Relaxed structures: Ti2TaNbO8

Films of Ti2TaNbO8 were cut with (001) or (010) faces. Each has the bulk's composition, and bare surfaces. Indices refer to the conventional cell of the ordered crystal (Immm). The in-plane lattice was held at the bulk's, and all atoms relaxed.

Ti2TaNbO8 (Immm), spin-polarized, relaxed in r2SCAN:
{"group": "Immm", "cell": {"a": 6.059, "b": 6.596, "c": 6.717}, "sites": [["Nb", "2d", 0, 0.5, 0], ["O", "4g", 0, 0.1954, 0], ["O", "4h", 0, 0.3043, 0.5], ["O", "8m", 0.2427, 0, 0.2998], ["Ta", "2c", 0, 0, 0.5], ["Ti", "4e", 0.2484, 0, 0]]}

The (001) surface of Ti2TaNbO8 (Immm), 10.1 Å film, spin-polarized, relaxed in r2SCAN:
36
Lattice="6.5963 0 0 0 6.0592 0 0 0 22.4915" pbc="T T F"
O 0 1.488 6.6
O 0 4.571 6.6
O 2.028 3.03 7.643
O 4.568 3.03 7.643
Nb 0 3.03 7.697
Ta 0 0 7.834
O 2.029 0 7.768
O 4.567 0 7.768
Ti 3.298 1.549 7.995
Ti 3.298 4.511 7.995
O 0 1.516 9.18
O 0 4.543 9.18
O 3.298 1.564 9.839
O 3.298 4.495 9.839
O 1.282 0 11.246
Nb 3.298 0 11.246
O 5.314 0 11.246
Ti 0 1.504 11.246
O 1.314 3.03 11.246
Ta 3.298 3.03 11.246
O 5.282 3.03 11.246
Ti 0 4.556 11.246
O 3.298 1.564 12.652
O 3.298 4.495 12.652
O 0 1.516 13.311
O 0 4.543 13.311
Ti 3.298 1.549 14.496
Ti 3.298 4.511 14.496
Ta 0 0 14.658
O 2.029 0 14.724
O 4.567 0 14.724
Nb 0 3.03 14.794
O 2.028 3.03 14.849
O 4.568 3.03 14.849
O 0 1.488 15.892
O 0 4.571 15.892

The (001) surface of Ti2TaNbO8 (Immm), 10.1 Å film, spin-polarized, relaxed in PBEsol:
36
Lattice="6.6117 0 0 0 5.9441 0 0 0 22.4915" pbc="T T F"
O 0 1.466 6.579
O 0 4.479 6.579
O 2.03 0 7.729
O 4.581 0 7.729
Nb 0 2.972 7.711
O 2.037 2.972 7.671
O 4.575 2.972 7.671
Ta 0 0 7.824
Ti 3.306 1.5 7.981
Ti 3.306 4.445 7.981
O 0 1.485 9.196
O 0 4.459 9.196
O 3.306 1.515 9.812
O 3.306 4.429 9.812
O 1.306 0 11.246
Nb 3.306 0 11.246
O 5.305 0 11.246
Ti 0 1.479 11.246
O 1.321 2.972 11.246
Ta 3.306 2.972 11.246
O 5.29 2.972 11.246
Ti 0 4.466 11.246
O 3.306 1.515 12.679
O 3.306 4.429 12.679
O 0 1.485 13.295
O 0 4.459 13.295
Ti 3.306 1.5 14.51
Ti 3.306 4.445 14.51
Ta 0 0 14.668
O 2.03 0 14.763
O 4.581 0 14.763
Nb 0 2.972 14.781
O 2.037 2.972 14.82
O 4.575 2.972 14.82
O 0 1.466 15.912
O 0 4.479 15.912

The (010) surface of Ti2TaNbO8 (Immm), 9.9 Å film, spin-polarized, relaxed in r2SCAN:
36
Lattice="6.7172 0 0 0 6.0592 0 0 0 22.2199" pbc="T T F"
O 3.359 0 6.593
O 3.359 3.03 6.583
O 1.291 1.595 7.533
O 5.426 1.595 7.533
O 1.291 4.464 7.533
O 5.426 4.464 7.533
Ti 3.359 1.522 7.615
Ti 3.359 4.537 7.615
Nb 0 0 7.84
Ta 0 3.03 7.968
O 3.359 0 9.117
O 3.359 3.03 9.129
O 0 0 9.7
O 0 3.03 9.807
Ta 3.359 0 11.11
Ti 0 1.413 11.11
O 1.99 1.467 11.11
O 4.727 1.467 11.11
Nb 3.359 3.03 11.11
Ti 0 4.646 11.11
O 1.99 4.592 11.11
O 4.727 4.592 11.11
O 0 3.03 12.412
O 0 0 12.52
O 3.359 0 13.103
O 3.359 3.03 13.091
Ta 0 3.03 14.252
Nb 0 0 14.38
Ti 3.359 1.522 14.605
Ti 3.359 4.537 14.605
O 1.291 1.595 14.686
O 5.426 1.595 14.686
O 1.291 4.464 14.686
O 5.426 4.464 14.686
O 3.359 0 15.627
O 3.359 3.03 15.637

The (010) surface of Ti2TaNbO8 (Immm), 9.9 Å film, spin-polarized, relaxed in PBEsol (doubtful):
36
Lattice="6.7423 0 0 0 5.9441 0 0 0 22.2199" pbc="T T F"
O 3.371 0 6.572
O 3.371 2.972 6.564
O 1.305 1.532 7.509
O 5.438 1.532 7.509
O 1.305 4.413 7.509
O 5.438 4.413 7.509
Ti 3.371 1.491 7.616
Ti 3.371 4.453 7.616
Nb 0 0 7.859
Ta 0 2.972 7.952
O 3.371 0 9.117
O 3.371 2.972 9.12
O 0 0 9.71
O 0 2.972 9.797
Ta 3.371 0 11.11
Ti 0 1.406 11.11
O 1.972 1.467 11.11
O 4.77 1.467 11.11
Nb 3.371 2.972 11.11
Ti 0 4.539 11.11
O 1.972 4.477 11.11
O 4.77 4.477 11.11
O 0 2.972 12.423
O 0 0 12.51
O 3.371 0 13.103
O 3.371 2.972 13.1
Ta 0 2.972 14.268
Nb 0 0 14.36
Ti 3.371 1.491 14.604
Ti 3.371 4.453 14.604
O 1.305 1.532 14.711
O 5.438 1.532 14.711
O 1.305 4.413 14.711
O 5.438 4.413 14.711
O 3.371 0 15.648
O 3.371 2.972 15.656
